Relaxed structures: Sm2MnNiO6

One point defect at a time was put into Sm2MnNiO6: Mn vacancy; Ni-on-Mn antisite. The perfect cell has 40 atoms. Its lattice was held, and the atoms relaxed.

Sm2MnNiO6 (P21/c), spin-polarized, relaxed in PBEsol:
{"group": "P2_1/c", "cell": {"a": 5.32, "b": 5.373, "c": 9.237, "beta": 125.09}, "sites": [["Mn", "2d", 0.5, 0, 0.5], ["Ni", "2a", 0, 0, 0], ["O", "4e", 0.1718, 0.197, 0.4631], ["O", "4e", 0.2664, 0.7094, 0.4624], ["O", "4e", 0.329, 0.0144, 0.2555], ["Sm", "4e", 0.243, 0.0419, 0.7493]]}

A neutral Ni-on-Mn antisite in Sm2MnNiO6 (P21/c), 40-atom cell, spin-polarized, relaxed in PBEsol:
{"group": "P-1", "cell": {"a": 7.561, "b": 7.561, "c": 9.237, "alpha": 113.85, "beta": 113.85, "gamma": 90.57}, "sites": [["Mn", "1c", 0, 0.5, 0], ["Mn", "2i", 0.2513, 0.2504, 0.4999], ["Ni", "1a", 0, 0, 0], ["Ni", "1d", 0.5, 0, 0], ["Ni", "1e", 0.5, 0.5, 0], ["Ni", "2i", 0.249, 0.7497, 0.5005], ["O", "2i", 0.0121, 0.8154, 0.5369], ["O", "2i", 0.0642, 0.763, 0.0365], ["O", "2i", 0.0778, 0.5936, 0.2448], ["O", "2i", 0.159, 0.1714, 0.2551], ["O", "2i", 0.2209, 0.5125, 0.5379], ["O", "2i", 0.2327, 0.0276, 0.9597], ["O", "2i", 0.2623, 0.4725, 0.037], ["O", "2i", 0.2782, 0.9878, 0.4624], ["O", "2i", 0.344, 0.3287, 0.745], ["O", "2i", 0.4234, 0.9083, 0.7532], ["O", "2i", 0.4328, 0.7326, 0.9609], ["O", "2i", 0.4861, 0.6829, 0.4617], ["Sm", "2i", 0.1021, 0.1421, 0.7494], ["Sm", "2i", 0.1084, 0.6518, 0.7521], ["Sm", "2i", 0.3919, 0.8505, 0.2481], ["Sm", "2i", 0.4021, 0.3539, 0.2476]]}
